Relaxed structures: MgCd5Te6

In MgCd5Te6, every Te atom was replaced by S or Se. Each began in the structure of MgCd5Te6, and the atoms and the lattice relaxed within its symmetry.

MgCd5Te6 (C222), relaxed in r2SCAN (our DFT code):
{"group": "C222", "cell": {"a": 6.543, "b": 19.62, "c": 6.543}, "sites": [["Cd", "2c", 0, 0.5, 0.5], ["Cd", "4g", 0, 0.3337, 0], ["Cd", "4h", 0, 0.1661, 0.5], ["Mg", "2a", 0, 0, 0], ["Te", "4k", 0.25, 0.25, 0.7497], ["Te", "8l", 0.2473, 0.0822, 0.2472]]}

MgCd5Te6 (C222), relaxed in PBEsol+D3(BJ) (SIESTA):
{"group": "C222", "cell": {"a": 6.441, "b": 19.312, "c": 6.439}, "sites": [["Cd", "2c", 0, 0.5, 0.5], ["Cd", "4g", 0, 0.3336, 0], ["Cd", "4h", 0, 0.1664, 0.5], ["Mg", "2a", 0, 0, 0], ["Te", "4k", 0.25, 0.25, 0.7499], ["Te", "8l", 0.248, 0.0825, 0.2479]]}

MgCd5S6 (C222), relaxed in r2SCAN (our DFT code):
{"group": "C222", "cell": {"a": 5.842, "b": 17.517, "c": 5.841}, "sites": [["Cd", "2c", 0, 0.5, 0.5], ["Cd", "4g", 0, 0.3343, 0], ["Cd", "4h", 0, 0.1649, 0.5], ["Mg", "2a", 0, 0, 0], ["S", "4k", 0.25, 0.25, 0.7484], ["S", "8l", 0.2436, 0.0805, 0.2428]]}

MgCd5Se6 (C222), relaxed in r2SCAN (our DFT code):
{"group": "C222", "cell": {"a": 6.103, "b": 18.3, "c": 6.102}, "sites": [["Cd", "2c", 0, 0.5, 0.5], ["Cd", "4g", 0, 0.334, 0], ["Cd", "4h", 0, 0.1652, 0.5], ["Mg", "2a", 0, 0, 0], ["Se", "4k", 0.25, 0.25, 0.7487], ["Se", "8l", 0.2448, 0.081, 0.244]]}

MgCd5Se6 (C222), relaxed in PBEsol+D3(BJ) (SIESTA):
{"group": "C222", "cell": {"a": 6.039, "b": 18.119, "c": 6.038}, "sites": [["Cd", "2c", 0, 0.5, 0.5], ["Cd", "4g", 0, 0.3339, 0], ["Cd", "4h", 0, 0.1654, 0.5], ["Mg", "2a", 0, 0, 0], ["Se", "4k", 0.25, 0.25, 0.7489], ["Se", "8l", 0.2456, 0.0814, 0.2449]]}
